Relaxed structures: Cd3Hg3Zn2Se8

Biaxial strain was applied to Cd3Hg3Zn2Se8 in the (001) plane. Positive strain is tensile. The atoms and the rest of the lattice relaxed, so that the only stress is the imposed one.

Cd3Hg3Zn2Se8 (Cmm2), +0.8% biaxial strain in the (001) plane, relaxed in PBEsol:
{"group": "Cmm2", "cell": {"a": 8.534, "b": 8.534, "c": 11.829}, "sites": [["Cd", "2b", 0, 0.5, 0.4994], ["Cd", "4c", 0.25, 0.25, 0.2506], ["Hg", "2b", 0, 0.5, 0.0016], ["Hg", "4c", 0.25, 0.25, 0.7495], ["Se", "4d", 0.2368, 0, 0.882], ["Se", "4d", 0.2383, 0, 0.3808], ["Se", "4e", 0, 0.2361, 0.1205], ["Se", "4e", 0, 0.2376, 0.6166], ["Zn", "2a", 0, 0, 0.0008], ["Zn", "2a", 0, 0, 0.4985]]}

Cd3Hg3Zn2Se8 (Cmm2), +0.8% biaxial strain in the (001) plane, relaxed in r2SCAN:
{"group": "Cmm2", "cell": {"a": 8.599, "b": 8.602, "c": 11.919}, "sites": [["Cd", "2b", 0, 0.5, 0.4996], ["Cd", "4c", 0.25, 0.25, 0.2505], ["Hg", "2b", 0, 0.5, 0.001], ["Hg", "4c", 0.25, 0.25, 0.7495], ["Se", "4d", 0.2359, 0, 0.8823], ["Se", "4d", 0.2381, 0, 0.381], ["Se", "4e", 0, 0.2358, 0.1203], ["Se", "4e", 0, 0.2371, 0.6162], ["Zn", "2a", 0, 0, 0.0013], ["Zn", "2a", 0, 0, 0.4984]]}

Cd3Hg3Zn2Se8 (Cmm2), +1.6% biaxial strain in the (001) plane, relaxed in PBEsol:
{"group": "Cmm2", "cell": {"a": 8.602, "b": 8.602, "c": 11.692}, "sites": [["Cd", "2b", 0, 0.5, 0.4993], ["Cd", "4c", 0.25, 0.25, 0.2506], ["Hg", "2b", 0, 0.5, 0.0016], ["Hg", "4c", 0.25, 0.25, 0.7494], ["Se", "4d", 0.2368, 0, 0.8821], ["Se", "4d", 0.2384, 0, 0.3808], ["Se", "4e", 0, 0.2362, 0.1205], ["Se", "4e", 0, 0.2377, 0.6165], ["Zn", "2a", 0, 0, 0.0009], ["Zn", "2a", 0, 0, 0.4985]]}

Cd3Hg3Zn2Se8 (Cmm2), +1.6% biaxial strain in the (001) plane, relaxed in r2SCAN:
{"group": "Cmm2", "cell": {"a": 8.667, "b": 8.67, "c": 11.779}, "sites": [["Cd", "2b", 0, 0.5, 0.4996], ["Cd", "4c", 0.25, 0.25, 0.2505], ["Hg", "2b", 0, 0.5, 0.001], ["Hg", "4c", 0.25, 0.25, 0.7495], ["Se", "4d", 0.236, 0, 0.8824], ["Se", "4d", 0.2382, 0, 0.381], ["Se", "4e", 0, 0.2359, 0.1203], ["Se", "4e", 0, 0.2372, 0.6161], ["Zn", "2a", 0, 0, 0.0013], ["Zn", "2a", 0, 0, 0.4984]]}

Cd3Hg3Zn2Se8 (Cmm2), +2.4% biaxial strain in the (001) plane, relaxed in PBEsol:
{"group": "Cmm2", "cell": {"a": 8.669, "b": 8.67, "c": 11.553}, "sites": [["Cd", "2b", 0, 0.5, 0.4993], ["Cd", "4c", 0.25, 0.25, 0.2506], ["Hg", "2b", 0, 0.5, 0.0015], ["Hg", "4c", 0.25, 0.25, 0.7494], ["Se", "4d", 0.2369, 0, 0.8821], ["Se", "4d", 0.2384, 0, 0.3809], ["Se", "4e", 0, 0.2364, 0.1205], ["Se", "4e", 0, 0.2378, 0.6164], ["Zn", "2a", 0, 0, 0.001], ["Zn", "2a", 0, 0, 0.4985]]}

Cd3Hg3Zn2Se8 (Cmm2), +2.4% biaxial strain in the (001) plane, relaxed in r2SCAN:
{"group": "Cmm2", "cell": {"a": 8.735, "b": 8.739, "c": 11.638}, "sites": [["Cd", "2b", 0, 0.5, 0.4996], ["Cd", "4c", 0.25, 0.25, 0.2506], ["Hg", "2b", 0, 0.5, 0.0011], ["Hg", "4c", 0.25, 0.25, 0.7494], ["Se", "4d", 0.2361, 0, 0.8824], ["Se", "4d", 0.2383, 0, 0.3811], ["Se", "4e", 0, 0.236, 0.1203], ["Se", "4e", 0, 0.2373, 0.616], ["Zn", "2a", 0, 0, 0.0013], ["Zn", "2a", 0, 0, 0.4983]]}

Cd3Hg3Zn2Se8 (Cmm2), +2.4% biaxial strain in the (001) plane, other dimensions held, relaxed in PBEsol:
{"group": "Cmm2", "cell": {"a": 8.669, "b": 8.67, "c": 11.969}, "sites": [["Cd", "2b", 0, 0.5, 0.4993], ["Cd", "4c", 0.25, 0.25, 0.2505], ["Hg", "2b", 0, 0.5, 0.0012], ["Hg", "4c", 0.25, 0.25, 0.7495], ["Se", "4d", 0.2369, 0, 0.8819], ["Se", "4d", 0.2385, 0, 0.3807], ["Se", "4e", 0, 0.2365, 0.1206], ["Se", "4e", 0, 0.2379, 0.6168], ["Zn", "2a", 0, 0, 0.001], ["Zn", "2a", 0, 0, 0.4986]]}

Cd3Hg3Zn2Se8 (Cmm2), +2.4% biaxial strain in the (001) plane, other dimensions held, relaxed in r2SCAN:
{"group": "Cmm2", "cell": {"a": 8.735, "b": 8.739, "c": 12.056}, "sites": [["Cd", "2b", 0, 0.5, 0.4995], ["Cd", "4c", 0.25, 0.25, 0.2505], ["Hg", "2b", 0, 0.5, 0.0009], ["Hg", "4c", 0.25, 0.25, 0.7495], ["Se", "4d", 0.2361, 0, 0.8823], ["Se", "4d", 0.2382, 0, 0.3809], ["Se", "4e", 0, 0.2361, 0.1204], ["Se", "4e", 0, 0.2374, 0.6163], ["Zn", "2a", 0, 0, 0.0013], ["Zn", "2a", 0, 0, 0.4985]]}
